Relaxed structures: HfSiO4

In HfSiO4, every Hf atom was replaced by Zr or Sn. Each began in the structure of HfSiO4, and the atoms and the lattice relaxed within its symmetry.

SnSiO4 (P2), relaxed in PBEsol (VASP):
{"group": "P2", "cell": {"a": 5.473, "b": 5.512, "c": 8.891, "beta": 98.32}, "sites": [["O", "2e", 0.0401, 0.917, 0.8205], ["O", "2e", 0.059, 0.483, 0.6849], ["O", "2e", 0.2419, 0.3383, 0.001], ["O", "2e", 0.2563, 0.8448, 0.568], ["O", "2e", 0.4041, 0.229, 0.3115], ["O", "2e", 0.4577, 0.6699, 0.8478], ["Si", "1c", 0.5, 0.5041, 0], ["Si", "2e", 0.2043, 0.7365, 0.7287], ["Sn", "1d", 0.5, 0.0576, 0.5], ["Sn", "2e", 0.0773, 0.2506, 0.188]]}
